Computed properties of Ta2Nb3Pd (Cmmm)

This crystal was modelled from Nb5Au (Cmmm) by replacing 40% of the Nb by Ta in an ordered pattern, then replacing Au by Pd.

Structure relaxed by r2SCAN in a DFT program. Relaxed separately: the hybrid HSE06, PBEsol and the machine-learned potential MACE-MPA-0.

Computing times, on virtual CPUs of a shared AMD EPYC server
Method | k-points | One run
r2SCAN | 9×9×11 | 69 s on 1 CPU
PBEsol | 9×9×11 | 46 s on 1 CPU
r2SCAN+rVV10 | 9×9×11 | 48 s on 1 CPU
HSE06 | 7×7×9 | 42 s on 6 CPUs
MACE-MPA-0 | n/a | under 1 s on 1 CPU
One run is the wall time to compute the 6-atom cell from scratch, at fixed geometry with those k-points, plus any analysis of its bands, orbitals and charges, which differs between methods.

HSE06 tends to make a metal's bands too wide and its moments too large, so a GGA is often nearer to measurement. The density of states is a broadened average over interpolated bands, and can be 20% or more from the value at the Fermi level itself.

The crystal is orthorhombic (Cmmm). Its primitive cell in extended XYZ format, in Å:
6
Lattice="2.331 -6.753 0 2.331 6.753 0 0 0 3.3239" pbc="T T T"
Nb 0 0 0
Nb 2.331 -2.261 0
Nb 2.331 2.261 0
Ta 2.331 -4.528 1.662
Ta 2.331 4.528 1.662
Pd 2.331 0 1.662

At 0 K, PBEsol finds no imaginary vibration at the zone centre.

Property | r2SCAN | HSE06 | PBEsol | MACE-MPA-0
Formation energy (eV/atom) | −0.075 | −0.098 | −0.087 | −0.094
Volume per atom (Å³) | 17.44 | 17.36 | 17.04 | 17.74
Bulk modulus (GPa) | 193 | 194 | 200 | 189
Density of states at E_F (states/eV per atom) | 0.89 | 0.70 | 0.89 | n/a
Shear modulus (GPa) | 58 | 50 | 67 | 49
Debye temperature from elasticity (K) | 286 | 266 | 305 | 265
Highest phonon at Γ (cm⁻¹) | n/a | n/a | 216 | 183

It has no band gap in r2SCAN, and the states at the Fermi level are mainly Nb d and Ta d. It has none in HSE06 either.